Relaxed structures: In3AlO6

Biaxial strain was applied to In3AlO6 in the (0001) plane. Positive strain is tensile. The atoms and the rest of the lattice relaxed, so that the only stress is the imposed one.

In3AlO6 (R3), -1.6% biaxial strain in the (0001) plane, relaxed in LDA (VASP):
{"group": "R3", "cell": {"a": 5.209, "c": 14.15}, "sites": [["Al", "3a", 0, 0, 0.8484], ["In", "3a", 0, 0, 0.1425], ["In", "3a", 0, 0, 0.3559], ["In", "3a", 0, 0, 0.6362], ["O", "9b", 0.0018, 0.6261, 0.582], ["O", "9b", 0.0596, 0.3795, 0.4237]]}

In3AlO6 (R3), -0.8% biaxial strain in the (0001) plane, relaxed in LDA (VASP):
{"group": "R3", "cell": {"a": 5.251, "c": 14.038}, "sites": [["Al", "3a", 0, 0, 0.1512], ["In", "3a", 0, 0, 0.3644], ["In", "3a", 0, 0, 0.6434], ["In", "3a", 0, 0, 0.8583], ["O", "9b", 0.013, 0.2867, 0.243], ["O", "9b", 0.0418, 0.7071, 0.7512]]}

In3AlO6 (R3), +0.8% biaxial strain in the (0001) plane, relaxed in LDA (VASP):
{"group": "R3", "cell": {"a": 5.336, "c": 13.822}, "sites": [["Al", "3a", 0, 0, 0.1503], ["In", "3a", 0, 0, 0.3656], ["In", "3a", 0, 0, 0.6421], ["In", "3a", 0, 0, 0.8598], ["O", "9b", 0.0121, 0.286, 0.2431], ["O", "9b", 0.0407, 0.7066, 0.7509]]}

In3AlO6 (R3), +1.6% biaxial strain in the (0001) plane, relaxed in LDA (VASP):
{"group": "R3", "cell": {"a": 5.378, "c": 13.719}, "sites": [["Al", "3a", 0, 0, 0.1499], ["In", "3a", 0, 0, 0.3661], ["In", "3a", 0, 0, 0.6415], ["In", "3a", 0, 0, 0.8605], ["O", "9b", 0.0118, 0.2858, 0.2432], ["O", "9b", 0.0401, 0.7063, 0.7508]]}

In3AlO6 (R3), +1.6% biaxial strain in the (0001) plane, other dimensions held, relaxed in LDA (VASP):
{"group": "R3", "cell": {"a": 5.378, "c": 13.929}, "sites": [["Al", "3a", 0, 0, 0.1504], ["In", "3a", 0, 0, 0.3649], ["In", "3a", 0, 0, 0.642], ["In", "3a", 0, 0, 0.8591], ["O", "9b", 0.0114, 0.2859, 0.2433], ["O", "9b", 0.0395, 0.706, 0.7513]]}
